MgIr2Rh (Imm2)

The starting structure is a calculated one, made by putting other elements into a structure from the Materials Project or the Crystallography Open Database and relaxing it with the learned potential PET-OMat.

The geometry is from r2SCAN (our DFT code, 500 eV cutoff) under symmetry constraints. Single-point runs followed with the hybrid HSE06 (our DFT code) and r2SCAN+SOC (our DFT code). Values from PBEsol (our DFT code) follow a separate relaxation.

Computing times, on virtual CPUs of a shared AMD EPYC server
Method | k-points | One run
r2SCAN (our DFT code) | 14×14×14 | 4.1 min on 1 CPU
r2SCAN (VASP) | 14×14×14 | not given
PBEsol (our DFT code) | 14×14×14 | 2.1 min on 1 CPU
r2SCAN+SOC (our DFT code) | 14×14×14 | 3.2 min on 2 CPUs
HSE06 (our DFT code) | 13×13×13 | 96 s on 12 CPUs
One run is the wall time to compute the 4-atom cell from scratch, at fixed geometry with those k-points, plus any analysis of its bands, orbitals and charges, which differs between methods.

HSE06 tends to make a metal's bands too wide and its moments too large, so a GGA is often nearer to measurement. The density of states is a broadened average over interpolated bands, and can be 20% or more from the value at the Fermi level itself.

Property | Method and value
Formation energy (eV/atom) | r2SCAN gives −0.282, PBEsol gives −0.234
Volume per atom (Å³) | r2SCAN gives 14.28, PBEsol gives 14.13
Bulk modulus (GPa) | PBEsol gives 253
Density of states at E_F (states/eV per atom) | r2SCAN gives 0.49, HSE06 gives 0.38, PBEsol gives 0.52, r2SCAN+SOC gives 0.53
Shear modulus (GPa) | PBEsol gives 124
Debye temperature from elasticity (K) | PBEsol gives 395
Highest phonon at Γ (cm⁻¹) | PBEsol gives 347

It has no band gap in r2SCAN, and the states at the Fermi level are mainly Ir d and Rh d. It has none in HSE06 either.

At 0 K, PBEsol finds no imaginary vibration at the zone centre.

data_MgIr2Rh
_symmetry_space_group_name_H-M 'Imm2'
_symmetry_Int_Tables_number 44
_cell_length_a 2.748
_cell_length_b 8.801
_cell_length_c 4.725
_cell_angle_alpha 90
_cell_angle_beta 90
_cell_angle_gamma 90
loop_
_atom_site_label
_atom_site_fract_x
_atom_site_fract_y
_atom_site_fract_z
Mg1 0 0 0.0007
Rh1 0 0.5 0.0155
Ir1 0 0.2453 0.3319